Computed properties of W2CrReO12 (Imm2)

W2CrReO12 was built from WMoO6 (Imma; itself made from WO3 by substitution) by replacing 50% of the Mo by Cr in an ordered pattern, then replacing Mo by Re.

How was it computed?
PBEsol: plane-wave DFT (VASP), gave the structure
PET-OMat-S: machine-learned potential, relaxed for itself

Computing times, on virtual CPUs of a shared server
Method | k-points | One run
PBEsol (VASP) | 6×6×6 | 2.9 min on 12 CPUs
PET-OMat-S | n/a | under 1 s on 1 CPU
One run is the wall time to compute the 16-atom cell from scratch, at fixed geometry with those k-points, plus any analysis of its bands, orbitals and charges, which differs between methods.

A machine-learned potential finds that this structure, once disturbed, distorts and gains at least 6 meV per atom. PBEsol often misses the gap of magnetic compounds like this one. The spins were started parallel, and another order may lie lower.

Where are the atoms?
{"space_group": "Imm2 (No. 44)", "abc_angstrom": [7.392, 7.409, 7.852], "angles": [90, 90, 90], "sites": [["O", "2a", 0, 0, 0.2639], ["O", "2b", 0.5, 0, 0.2398], ["O", "4c", 0.2453, 0, 0.4995], ["O", "4d", 0, 0.248, 0.9985], ["O", "4c", 0.2502, 0, 0.9995], ["O", "4d", 0, 0.2514, 0.4999], ["O", "2a", 0, 0, 0.7387], ["O", "2b", 0, 0.5, 0.2476], ["Cr", "2a", 0, 0, 0.535], ["Re", "2b", 0, 0.5, 0.4714], ["W", "2a", 0, 0, 0.0432], ["W", "2b", 0.5, 0, 0.4655]]}

What is known of its stability?
At 0 K, PET-OMat-S finds it unstable, with imaginary vibration at the zone centre (down to 82i cm⁻¹).

What does the calculation predict?
Property | PBEsol | PET-OMat-S
Formation energy (eV/atom) | −1.864 | n/a
Spin moment per atom (μB) | 0.03 | n/a
Volume per atom (Å³) | 13.44 | 13.95

It has no band gap in PBEsol, and the states at the Fermi level are mainly Cr d and O p.